SnGe2Si7 (R3m)

The starting structure is that of Si (Fd-3m), with 1/5 of the Si replaced by Ge and 1/10 of the Si replaced by Sn in one ordered arrangement.

How was it computed?
Structure relaxed by PBEsol in the program VASP. Also run on that structure: LAK (VASP) and revPBE (Quantum ESPRESSO). Relaxed separately: the machine-learned potential PET-OMat-S.

Computing times, on virtual CPUs of a shared server
Method | k-points | One run
PBEsol (VASP) | 9×9×9 | not given
revPBE (Quantum ESPRESSO) | 9×9×9 | 7.2 min on 16 CPUs
LAK (VASP) | 9×9×9 | not given
PET-OMat-S | n/a | under 1 s on 1 CPU
One run is the wall time to compute the 10-atom cell from scratch, at fixed geometry with those k-points, plus any analysis of its bands, orbitals and charges, which differs between methods.

What does the calculation predict?
Property | Method and value
Band gap (eV) | PBEsol gives 0.00, LAK gives 0.57, revPBE gives 0.17
Formation energy (eV/atom) | PBEsol gives 0.066, PET-OMat-S gives 0.076
Volume per atom (Å³) | PBEsol gives 21.81, PET-OMat-S gives 22.38
Bulk modulus (GPa) | PET-OMat-S gives 73
Harmonic-mean electron mass (m_e) | LAK gives 0.295
Harmonic-mean hole mass (m_e) | LAK gives 0.24

It has no band gap in PBEsol.

What is known of its stability?
At 0 K, PET-OMat-S finds no imaginary vibration in a supercell of 40 atoms. In PBEsol it is unstable against its elements.

Where are the atoms?
The crystal is trigonal (R3m). Its primitive cell in extended XYZ format, in Å:
10
Lattice="1.9733 3.4179 0 -1.9733 3.4179 0 0 -2.2786 16.166" pbc="T T T"
Si 0 0 2.526
Si 0 4.557 1.791
Si 0 2.279 5.723
Si 0 2.279 8.067
Si 0 0 12.001
Si 0 4.557 11.264
Si 0 0 14.34
Ge 0 0 4.932
Ge 0 4.557 8.858
Sn 0 2.279 15.369